Computed properties of Zr4Rh4SbAs3 (P-43m)

Zr4Rh4SbAs3 was built from ZrRhSb (F-43m) by replacing 75% of the Sb by As in an ordered pattern.

Structure relaxed by HSE06 in the program VASP. Relaxed separately: r2SCAN (VASP) and the machine-learned potential PET-MAD-S 1.6.

Computing times, on virtual CPUs of a shared AMD EPYC server
Method | k-points | One run
HSE06 (VASP) | 2×2×2 | 6 min on 6 CPUs
r2SCAN (VASP) | 4×4×4 | 2.9 min on 1 CPU
PET-MAD-S 1.6 | n/a | under 1 s on 1 CPU
One run is the wall time to compute the 12-atom cell from scratch, at fixed geometry with those k-points, plus any analysis of its bands, orbitals and charges, which differs between methods. Semilocal runs correct the energies, forces and stresses of HSE06 (VASP) for a coarse k-mesh, and a single run's time leaves them out.

Spin-orbit coupling is left out of the properties listed below, though the crystal holds Sb. The HSE06 k-mesh is coarse, which can put its gap about 0.1 eV off.

Property | Method and value
Band gap (eV) | HSE06 gives 1.65, r2SCAN gives 1.33
Formation energy (eV/atom) | HSE06 gives −1.295, r2SCAN gives −1.140, PET-MAD-S 1.6 gives −1.141
Volume per atom (Å³) | HSE06 gives 18.93, r2SCAN gives 19.24, PET-MAD-S 1.6 gives 19.34
Bulk modulus (GPa) | HSE06 gives 163, r2SCAN gives 156, PET-MAD-S 1.6 gives 147
Harmonic-mean electron mass (m_e) | r2SCAN gives 0.350
Harmonic-mean hole mass (m_e) | r2SCAN gives 0.35

In HSE06 the gap is indirect; the valence edge is mainly Zr d. GAM in the program VASP disagrees on the formation energy, giving −0.547 eV/atom.

At 0 K, PBEsol in the program Quantum ESPRESSO finds no imaginary vibration at the zone centre. Its HSE06 energy of mixing from ZrRhSb and ZrRhAs in the F-43m structure is +19 meV/atom.

data_Zr4Rh4SbAs3
_symmetry_space_group_name_H-M 'P-43m'
_symmetry_Int_Tables_number 215
_cell_length_a 6.102
_cell_length_b 6.102
_cell_length_c 6.102
_cell_angle_alpha 90
_cell_angle_beta 90
_cell_angle_gamma 90
loop_
_atom_site_label
_atom_site_fract_x
_atom_site_fract_y
_atom_site_fract_z
Zr1 0 0 0.5
Zr2 0.5 0.5 0.5
Rh1 0.2531 0.2531 0.7469
As1 0 0.5 0.5
Sb1 0 0 0